Computed properties of YAg2GaS4 (I-4)

YAg2GaS4 was modelled from ScAg2GaS4 (I-4) by replacing Sc by Y.

We optimised the atoms and lattice with plane-wave HSE06 in our DFT code, keeping the symmetry. For comparison we relaxed it with r2SCAN (our DFT code), the machine-learned potential MACE-MPA-0 and r2SCAN+D3(BJ)-ATM (our DFT code).

Computing times, on virtual CPUs of a shared AMD EPYC server
Method | k-points | One run
HSE06 (our DFT code) | 4×4×4 | 62 s on 2 CPUs
r2SCAN (our DFT code) | 6×6×6 | 66 s on 1 CPU
r2SCAN+D3(BJ)-ATM (our DFT code) | 6×6×6 | 35 s on 1 CPU
MS-B86bl (VASP) | 6×6×6 | not given
HSE12s (our DFT code) | 3×3×3 | 61 s on 1 CPU
HSE06+BSE (VASP) | 6×6×6 | not given
MACE-MPA-0 | n/a | under 1 s on 1 CPU
One run is the wall time to compute the 8-atom cell from scratch, at fixed geometry with those k-points, plus any analysis of its bands, orbitals and charges, which differs between methods. Semilocal runs correct the energies, forces and stresses of HSE06 (our DFT code) and HSE12s (our DFT code) for a coarse k-mesh, and a single run's time leaves them out. The time of a method with +BSE in its name includes its semilocal bands and screening, but not the run whose gap it borrows.

The formation energy's elemental references include the S8 molecule.

The crystal is tetragonal (I-4). Its primitive cell in fractional coordinates:
a, b, c = 7.095, 7.095, 7.095 Å; α, β, γ = 131.73°, 131.73°, 70.66°
S 0.4054 0.9114 0.0457
S 0.0886 0.1343 0.494
S 0.8657 0.3597 0.9543
S 0.6403 0.5946 0.506
Y 0.5 0.5 0
Ga 0.75 0.25 0.5
Ag 0 0 0
Ag 0.25 0.75 0.5

Y has 4 S at 2.61 Å; Ga has 4 S at 2.29 Å; Ag has 4 S at 2.57 to 2.60 Å.

At 0 K, HSE06 finds no imaginary vibration at the zone centre.

Property | HSE06 | r2SCAN | MACE-MPA-0 | r2SCAN+D3(BJ)-ATM
Band gap (eV) | 2.77 | 2.10 | n/a | 2.13
Formation energy (eV/atom) | −1.001 | −1.016 | −0.839 | −1.045
Volume per atom (Å³) | 24.36 | 24.09 | 24.78 | 23.79
Bulk modulus (GPa) | n/a | n/a | 48 | n/a
Harmonic-mean electron mass (m_e) | n/a | 0.312 | n/a | 0.314
Harmonic-mean hole mass (m_e) | n/a | 1.99 | n/a | 1.98
Shear modulus (GPa) | n/a | n/a | 11 | n/a

In HSE06 the gap is indirect. Excitons were added by the Bethe-Salpeter equation (HSE06+BSE, in VASP), on r2SCAN bands moved rigidly to the gap of HSE06. The equation's k-mesh and limited bands can put its refractive index 5% off, or 10% near the absorption edge. HSE06's gap is often 1 to 3 eV too narrow in a wide-gap crystal, and about 1 eV in a thin film, which puts the excitons too low by as much, and an index up to 15% too high. In HSE06+BSE, the mean refractive index at 589 nm is 2.68.